Relaxed structures: Ba2Ag2NiO2Se2

In Ba2Ag2NiO2Se2, one Se atom in 8 was replaced by S, As or Sb. All runs used one cell of 36 atoms, in which the atoms and the lattice relaxed.

Ba2Ag2NiO2Se2 (I4/mmm), spin-polarized, relaxed in r2SCAN:
{"group": "I4/mmm", "cell": {"a": 4.204, "c": 20.187}, "sites": [["Ag", "4d", 0, 0.5, 0.25], ["Ba", "4e", 0, 0, 0.4143], ["Ni", "2a", 0, 0, 0], ["O", "4c", 0, 0.5, 0], ["Se", "4e", 0, 0, 0.1613]]}

Ba2Ag2NiO2Se2 (I4/mmm), spin-polarized, relaxed in PBEsol:
{"group": "I4/mmm", "cell": {"a": 4.046, "c": 20.919}, "sites": [["Ag", "4d", 0, 0.5, 0.25], ["Ba", "4e", 0, 0, 0.4141], ["Ni", "2a", 0, 0, 0], ["O", "4c", 0, 0.5, 0], ["Se", "4e", 0, 0, 0.1638]]}

S substituting for Se in Ba2Ag2NiO2Se2 (I4/mmm), 1 in 8, spin-polarized, relaxed in r2SCAN:
36
Lattice="-8.3593 0.002 -0.0004 -0.002 8.3593 0.0004 2.0888 2.0888 -10.1515" pbc="T T T"
O -4.137 2.091 -10.083
O -0.046 2.09 -10.1
O -6.27 4.224 -10.083
Ni -2.098 6.263 -10.142
O -0.114 6.264 -10.147
O -2.098 8.247 -10.147
O -6.272 8.316 -10.1
Ni -2.09 2.111 -9.928
Ni -6.251 6.271 -9.928
Ni -6.269 2.092 -9.828
Ba -4.115 4.246 -8.372
Ba -0.064 4.248 -8.381
Ba -4.113 8.298 -8.381
Ba -0.073 8.288 -8.386
Se -6.276 2.085 -7.066
Se -2.085 2.088 -6.998
Se -6.273 6.277 -6.998
S -2.085 6.277 -6.761
Ag -4.183 2.084 -5.172
Ag 0.002 2.092 -5.155
Ag -6.277 4.178 -5.172
Ag -6.269 8.363 -5.155
Ag -2.086 4.192 -5.122
Ag -4.169 6.275 -5.122
Ag -0.013 6.267 -5.111
Ag -2.094 8.348 -5.111
Se -4.205 4.157 -3.419
Se 0.017 4.164 -3.356
Se -4.197 8.378 -3.356
Se 0.017 8.378 -3.368
Ba -6.269 2.092 -1.714
Ba -2.088 2.094 -1.719
Ba -6.267 6.274 -1.719
Ba -2.097 6.264 -1.716
O -4.18 2.185 -0.009
O -6.176 4.181 -0.009

S substituting for Se in Ba2Ag2NiO2Se2 (I4/mmm), 1 in 8, spin-polarized, relaxed in PBEsol:
36
Lattice="-8.0796 0 0.0001 0 8.0796 -0.0001 2.02 2.02 -10.4124" pbc="T T T"
Ni -6.059 2.02 -10.382
O -4.035 2.021 -10.393
Ni -2.02 2.02 -10.401
O -0.005 2.021 -10.388
O -6.059 4.045 -10.393
Ni -6.059 6.059 -10.401
O -0.007 6.059 -10.41
O -6.059 8.075 -10.388
O -2.021 8.072 -10.41
Ba -4.017 4.063 -8.599
Ba -0.023 4.063 -8.597
Ba -4.017 8.057 -8.597
Ba -0.023 8.057 -8.593
Se -6.058 2.021 -7.009
Se -2.021 2.021 -7.011
Se -6.059 6.059 -7.011
S -2.021 6.059 -6.976
Ag -2.021 4.061 -5.255
Ag -4.019 6.059 -5.255
Ag -0.021 6.059 -5.259
Ag -2.021 8.059 -5.259
Ag -4.037 2.021 -5.2
Ag -0.003 2.021 -5.205
Ag -6.059 4.043 -5.2
Ag -6.059 8.077 -5.205
Se -4.03 4.05 -3.416
Se -0.01 4.05 -3.421
Se -4.03 8.07 -3.421
Se -0.01 8.07 -3.427
Ba -6.063 2.016 -1.795
Ba -2.016 2.016 -1.79
Ba -6.063 6.063 -1.79
Ba -2.016 6.064 -1.782
O -4.041 2.027 -0.004
O -6.052 4.039 -0.004
Ni -4.04 4.039 -0.013

As substituting for Se in Ba2Ag2NiO2Se2 (I4/mmm), 1 in 8, spin-polarized, relaxed in r2SCAN:
36
Lattice="-8.425 0.0003 -0.0003 -0.0003 8.425 0.0003 2.1058 2.1058 -10.0042" pbc="T T T"
O 0.012 6.318 -9.957
O -2.107 8.438 -9.957
Ni -2.104 2.108 -9.914
O -2.107 4.205 -9.947
Ni -6.317 6.321 -9.914
O -4.221 6.319 -9.947
Ni -2.102 6.324 -9.684
Ba -4.245 4.18 -8.263
Ba 0.034 4.18 -8.271
Ba -4.245 8.46 -8.271
Ba 0.034 8.459 -8.281
Se -2.094 2.097 -6.826
Se -6.328 6.332 -6.826
As -2.095 6.33 -6.828
Se -6.334 2.091 -6.707
Ag -2.099 4.263 -5.151
Ag -4.162 6.327 -5.151
Ag -0.062 6.324 -5.104
Ag -2.101 8.364 -5.104
Ag -4.185 2.084 -5.002
Ag -6.341 4.24 -5.002
Ag -0.034 2.083 -4.946
Ag -6.342 8.391 -4.946
Se -4.197 4.228 -3.337
Se -0.014 4.228 -3.253
Se -4.197 8.411 -3.253
Se -0.014 8.411 -3.15
Ba -6.283 2.142 -1.712
Ba -2.14 2.142 -1.714
Ba -6.283 6.286 -1.714
Ba -2.138 6.287 -1.726
Ni 0.003 8.428 -0.127
O -6.321 0.004 -0.019
O 0.004 2.104 -0.018
O 0.005 6.324 -0.028
O -2.101 8.43 -0.028

As substituting for Se in Ba2Ag2NiO2Se2 (I4/mmm), 1 in 8, spin-polarized, relaxed in PBEsol (doubtful: it relaxed to a cell whose proportions differ from the given one's by over 8%):
36
Lattice="-8.0925 0.0002 0 -0.0002 8.0925 0 2.0231 2.0231 -10.4778" pbc="T T T"
O -2.024 4.038 -10.467
O -4.055 6.069 -10.467
O 0.008 6.069 -10.471
O -2.024 8.101 -10.471
Ni -2.024 6.069 -10.44
Ba -4.058 4.035 -8.694
Ba 0.011 4.035 -8.697
Ba -4.058 8.104 -8.697
Ba 0.011 8.104 -8.699
Se -6.071 2.022 -7.054
Se -2.022 2.022 -7.015
Se -6.07 6.071 -7.015
As -2.022 6.071 -6.943
Ag -2.022 4.062 -5.288
Ag -4.031 6.071 -5.288
Ag -0.015 6.071 -5.285
Ag -2.022 8.078 -5.285
Ag -4.058 2.021 -5.219
Ag 0.011 2.022 -5.215
Ag -6.071 4.035 -5.219
Ag -6.071 8.104 -5.215
Se -4.037 4.056 -3.443
Se -0.009 4.055 -3.436
Se -4.037 8.084 -3.436
Se -0.009 8.083 -3.431
Ba -6.065 2.027 -1.791
Ba -2.027 2.027 -1.797
Ba -6.066 6.066 -1.797
Ba -2.027 6.066 -1.798
O -6.066 0 -0.005
Ni -4.047 0 -0.004
O 0 2.026 -0.005
Ni 0 4.046 -0.004
O 0.001 6.066 -0.008
O -2.027 8.093 -0.008
Ni 0 8.093 -0.012

Sb substituting for Se in Ba2Ag2NiO2Se2 (I4/mmm), 1 in 8, spin-polarized, relaxed in r2SCAN:
36
Lattice="-8.3863 0.0017 0.0015 -0.0017 8.3863 -0.0015 2.0981 2.0981 -10.2954" pbc="T T T"
Ni -2.097 2.099 -10.288
O -2.097 4.141 -10.267
Ni -6.289 6.291 -10.288
O -4.247 6.291 -10.267
O 0.056 6.291 -10.262
O -2.097 8.444 -10.262
Ni -2.097 6.291 -10.01
Ba -4.276 4.112 -8.574
Ba 0.078 4.113 -8.576
Ba -4.275 8.466 -8.576
Ba 0.082 8.47 -8.588
Se -2.1 2.1 -6.98
Se -6.287 6.288 -6.98
Sb -2.098 6.29 -6.998
Se -6.286 2.102 -6.825
Ag -2.088 4.191 -5.189
Ag -4.197 6.3 -5.189
Ag 0.007 6.286 -5.202
Ag -2.102 8.395 -5.202
Ag -4.177 2.089 -5.099
Ag -0.014 2.109 -5.106
Ag -6.299 4.211 -5.099
Ag -6.279 8.374 -5.106
Se -4.18 4.208 -3.373
Se -0.019 8.369 -3.412
Se -0.011 4.205 -3.298
Se -4.182 8.377 -3.298
Ba -6.286 2.102 -1.754
Ba -2.102 2.105 -1.756
Ba -6.283 6.286 -1.756
Ba -2.1 6.288 -1.769
O 0.002 6.398 -0.066
O -1.99 8.39 -0.066
Ni -0.002 8.386 -0.071
O -0.003 1.989 -0.03
O -6.399 8.385 -0.03

Sb substituting for Se in Ba2Ag2NiO2Se2 (I4/mmm), 1 in 8, spin-polarized, relaxed in PBEsol:
36
Lattice="-8.1036 0.0002 0.0005 -0.0002 8.1036 -0.0005 2.0264 2.0264 -10.6067" pbc="T T T"
O -2.025 4.024 -10.595
O -4.08 6.079 -10.595
Ni -2.025 6.078 -10.553
Ba -4.098 4.006 -8.859
Ba 0.047 4.005 -8.867
Ba -4.099 8.151 -8.867
Ba 0.047 8.151 -8.877
Se -6.08 2.024 -7.129
Se -2.023 2.021 -7.075
Se -6.083 6.081 -7.075
Sb -2.019 6.085 -7.044
Ag -4.074 2.024 -5.294
Ag 0.022 2.023 -5.284
Ag -6.08 4.03 -5.294
Ag -2.023 4.026 -5.257
Ag -4.078 6.081 -5.257
Ag -6.081 8.126 -5.284
Ag 0.026 6.081 -5.238
Ag -2.023 8.129 -5.238
Se -4.059 4.045 -3.471
Se 0.009 4.041 -3.461
Se -4.062 8.113 -3.461
Se 0.01 8.114 -3.443
Ba -6.068 2.036 -1.805
Ba -2.035 2.036 -1.818
Ba -6.068 6.069 -1.818
Ba -2.034 6.069 -1.834
O -0.001 6.086 -0.053
O -2.018 8.103 -0.053
Ni 0 8.104 -0.071
O -0.001 2.018 -0.039
O -1.998 4.052 -0.002
Ni 0 4.052 -0.026
O -4.051 6.105 -0.002
O -6.086 8.103 -0.039
Ni -4.052 8.103 -0.026
